Relaxed structures: Ge5Se3Te2

In Ge5Se3Te2 at 1.5 GPa, every Ge atom was replaced by Sn or Pb. Each began in the structure of Ge5Se3Te2, and the atoms and the lattice relaxed at 1.5 GPa within its symmetry.

Ge5Se3Te2 (C2/m), at 1.5 GPa, relaxed in r2SCAN (VASP):
{"group": "C2/m", "cell": {"a": 13.424, "b": 4.049, "c": 9.86, "beta": 119.43}, "sites": [["Ge", "2b", 0, 0.5, 0], ["Ge", "4i", 0.1031, 0, 0.405], ["Ge", "4i", 0.2001, 0.5, 0.7829], ["Se", "2d", 0, 0.5, 0.5], ["Se", "4i", 0.1915, 0.5, 0.3], ["Te", "4i", 0.1039, 0, 0.896]]}

Ge5Se3Te2 (C2/m), at 1.5 GPa, relaxed in PBEsol (VASP):
{"group": "C2/m", "cell": {"a": 13.304, "b": 4.004, "c": 9.758, "beta": 119.42}, "sites": [["Ge", "2b", 0, 0.5, 0], ["Ge", "4i", 0.103, 0, 0.4072], ["Ge", "4i", 0.2021, 0.5, 0.7828], ["Se", "2d", 0, 0.5, 0.5], ["Se", "4i", 0.1911, 0.5, 0.3], ["Te", "4i", 0.1045, 0, 0.8959]]}

Ge5Se3Te2 (C2/m), at 1.5 GPa, relaxed in mBEEF (VASP):
{"group": "C2/m", "cell": {"a": 13.274, "b": 4.043, "c": 9.762, "beta": 119.2}, "sites": [["Ge", "2b", 0, 0.5, 0], ["Ge", "4i", 0.1022, 0, 0.4052], ["Ge", "4i", 0.2044, 0.5, 0.7858], ["Se", "2d", 0, 0.5, 0.5], ["Se", "4i", 0.1916, 0.5, 0.2999], ["Te", "4i", 0.1043, 0, 0.8959]]}

Sn5Se3Te2 (C2/m), at 1.5 GPa, relaxed in r2SCAN (VASP):
{"group": "C2/m", "cell": {"a": 14.331, "b": 4.32, "c": 10.504, "beta": 119.35}, "sites": [["Se", "2d", 0, 0.5, 0.5], ["Se", "4i", 0.1901, 0.5, 0.2996], ["Sn", "2b", 0, 0.5, 0], ["Sn", "4i", 0.1027, 0, 0.407], ["Sn", "4i", 0.2023, 0.5, 0.7824], ["Te", "4i", 0.1047, 0, 0.8954]]}

Sn5Se3Te2 (C2/m), at 1.5 GPa, relaxed in PBEsol (VASP):
{"group": "C2/m", "cell": {"a": 14.179, "b": 4.269, "c": 10.369, "beta": 119.33}, "sites": [["Se", "2d", 0, 0.5, 0.5], ["Se", "4i", 0.1897, 0.5, 0.3], ["Sn", "2b", 0, 0.5, 0], ["Sn", "4i", 0.1027, 0, 0.4088], ["Sn", "4i", 0.2035, 0.5, 0.782], ["Te", "4i", 0.1053, 0, 0.8953]]}

Sn5Se3Te2 (C2/m), at 1.5 GPa, relaxed in mBEEF (VASP):
{"group": "C2/m", "cell": {"a": 14.313, "b": 4.293, "c": 10.489, "beta": 119.52}, "sites": [["Se", "2d", 0, 0.5, 0.5], ["Se", "4i", 0.1916, 0.5, 0.2998], ["Sn", "2b", 0, 0.5, 0], ["Sn", "4i", 0.1027, 0, 0.4073], ["Sn", "4i", 0.2029, 0.5, 0.7864], ["Te", "4i", 0.104, 0, 0.896]]}

Pb5Se3Te2 (C2/m), at 1.5 GPa, relaxed in r2SCAN (VASP):
{"group": "C2/m", "cell": {"a": 14.68, "b": 4.428, "c": 10.814, "beta": 119.46}, "sites": [["Pb", "2b", 0, 0.5, 0], ["Pb", "4i", 0.1027, 0, 0.4078], ["Pb", "4i", 0.203, 0.5, 0.7832], ["Se", "2d", 0, 0.5, 0.5], ["Se", "4i", 0.1919, 0.5, 0.3011], ["Te", "4i", 0.1044, 0, 0.8958]]}

Pb5Se3Te2 (C2/m), at 1.5 GPa, relaxed in PBEsol (VASP):
{"group": "C2/m", "cell": {"a": 14.499, "b": 4.372, "c": 10.674, "beta": 119.46}, "sites": [["Pb", "2b", 0, 0.5, 0], ["Pb", "4i", 0.1026, 0, 0.4087], ["Pb", "4i", 0.2038, 0.5, 0.7829], ["Se", "2d", 0, 0.5, 0.5], ["Se", "4i", 0.191, 0.5, 0.3008], ["Te", "4i", 0.105, 0, 0.8957]]}

Pb5Se3Te2 (C2/m), at 1.5 GPa, relaxed in mBEEF (VASP):
{"group": "C2/m", "cell": {"a": 14.639, "b": 4.414, "c": 10.805, "beta": 119.5}, "sites": [["Pb", "2b", 0, 0.5, 0], ["Pb", "4i", 0.1029, 0, 0.4069], ["Pb", "4i", 0.2019, 0.5, 0.7854], ["Se", "2d", 0, 0.5, 0.5], ["Se", "4i", 0.1932, 0.5, 0.3011], ["Te", "4i", 0.1037, 0, 0.8966]]}
